Relaxed structures: TaPd9Ga2

One point defect at a time was put into TaPd9Ga2: Pd vacancy (site 4 of 4); Pd-on-Ta antisite. The perfect cell has 48 atoms. Its lattice was held, and the atoms relaxed.

A neutral Pd vacancy (site 4 of 4) in TaPd9Ga2 (P4/mmm), 48-atom cell, relaxed in r2SCAN (doubtful: the cells may differ in a second way, such as a distortion that only some of them made, so their differences needn't come from the stated change):
{"group": "Imm2", "cell": {"a": 7.82, "b": 7.82, "c": 23.332}, "sites": [["Ga", "4c", 0.2408, 0, 0.9186], ["Ga", "4c", 0.2418, 0.5, 0.9211], ["Ga", "4c", 0.2437, 0, 0.0775], ["Ga", "4c", 0.2438, 0.5, 0.081], ["Pd", "2a", 0, 0, 0.1689], ["Pd", "2a", 0, 0, 0.5136], ["Pd", "2a", 0, 0, 0.661], ["Pd", "2a", 0, 0, 0.834], ["Pd", "2a", 0, 0, 0.9989], ["Pd", "2b", 0, 0.5, 0.0013], ["Pd", "2b", 0, 0.5, 0.1694], ["Pd", "2b", 0, 0.5, 0.337], ["Pd", "2b", 0, 0.5, 0.4823], ["Pd", "2b", 0, 0.5, 0.6749], ["Pd", "2b", 0, 0.5, 0.8308], ["Pd", "4d", 0, 0.201, 0.4134], ["Pd", "4d", 0, 0.2392, 0.7502], ["Pd", "4d", 0, 0.2434, 0.2521], ["Pd", "4d", 0, 0.248, 0.0838], ["Pd", "4d", 0, 0.2534, 0.9161], ["Pd", "4d", 0, 0.2887, 0.5828], ["Pd", "8e", 0.247, 0.2497, 0.499], ["Pd", "8e", 0.2472, 0.2426, 0.3323], ["Pd", "8e", 0.2497, 0.25, 0.1683], ["Ta", "4c", 0.2479, 0, 0.2511], ["Ta", "4c", 0.2491, 0.5, 0.2507]]}

A neutral Pd vacancy (site 4 of 4) in TaPd9Ga2 (P4/mmm), 48-atom cell, relaxed in PBEsol:
{"group": "Imm2", "cell": {"a": 7.771, "b": 7.771, "c": 23.175}, "sites": [["Ga", "4c", 0.2444, 0, 0.9187], ["Ga", "4c", 0.2451, 0.5, 0.9204], ["Ga", "4c", 0.2463, 0.5, 0.0808], ["Ga", "4c", 0.2466, 0, 0.0783], ["Pd", "2a", 0, 0, 0.1684], ["Pd", "2a", 0, 0, 0.5097], ["Pd", "2a", 0, 0, 0.6632], ["Pd", "2a", 0, 0, 0.8333], ["Pd", "2a", 0, 0, 0.9996], ["Pd", "2b", 0, 0.5, 0.0004], ["Pd", "2b", 0, 0.5, 0.169], ["Pd", "2b", 0, 0.5, 0.3362], ["Pd", "2b", 0, 0.5, 0.4869], ["Pd", "2b", 0, 0.5, 0.6728], ["Pd", "2b", 0, 0.5, 0.8318], ["Pd", "4d", 0, 0.2121, 0.4138], ["Pd", "4d", 0, 0.2433, 0.7503], ["Pd", "4d", 0, 0.2437, 0.2519], ["Pd", "4d", 0, 0.2496, 0.0836], ["Pd", "4d", 0, 0.251, 0.9162], ["Pd", "4d", 0, 0.2776, 0.583], ["Pd", "8e", 0.2475, 0.2434, 0.3326], ["Pd", "8e", 0.248, 0.2497, 0.4991], ["Pd", "8e", 0.2495, 0.25, 0.1681], ["Ta", "4c", 0.2484, 0, 0.251], ["Ta", "4c", 0.2492, 0.5, 0.2506]]}

A neutral Pd-on-Ta antisite in TaPd9Ga2 (P4/mmm), 48-atom cell, relaxed in r2SCAN (doubtful: the cells may differ in a second way, such as a distortion that only some of them made, so their differences needn't come from the stated change):
{"group": "I4/mmm", "cell": {"a": 7.82, "c": 23.332}, "sites": [["Ga", "4e", 0, 0, 0.1666], ["Ga", "4e", 0, 0, 0.3234], ["Ga", "8g", 0, 0.5, 0.1678], ["Pd", "2a", 0, 0, 0], ["Pd", "8h", 0.2442, 0.2442, 0], ["Pd", "16m", 0.229, 0.229, 0.333], ["Pd", "16n", 0, 0.2498, 0.421], ["Pd", "16n", 0, 0.2518, 0.2417], ["Pd", "16n", 0, 0.2548, 0.0882], ["Ta", "2b", 0, 0, 0.5], ["Ta", "4c", 0, 0.5, 0]]}

A neutral Pd-on-Ta antisite in TaPd9Ga2 (P4/mmm), 48-atom cell, relaxed in PBEsol:
{"group": "I4/mmm", "cell": {"a": 7.771, "c": 23.175}, "sites": [["Ga", "4e", 0, 0, 0.1685], ["Ga", "4e", 0, 0, 0.3294], ["Ga", "8g", 0, 0.5, 0.169], ["Pd", "2a", 0, 0, 0], ["Pd", "8h", 0.2475, 0.2475, 0.5], ["Pd", "16m", 0.2489, 0.2489, 0.3333], ["Pd", "16n", 0, 0.2493, 0.4171], ["Pd", "16n", 0, 0.2501, 0.2495], ["Pd", "16n", 0, 0.2533, 0.0836], ["Ta", "2b", 0, 0, 0.5], ["Ta", "4c", 0, 0.5, 0]]}
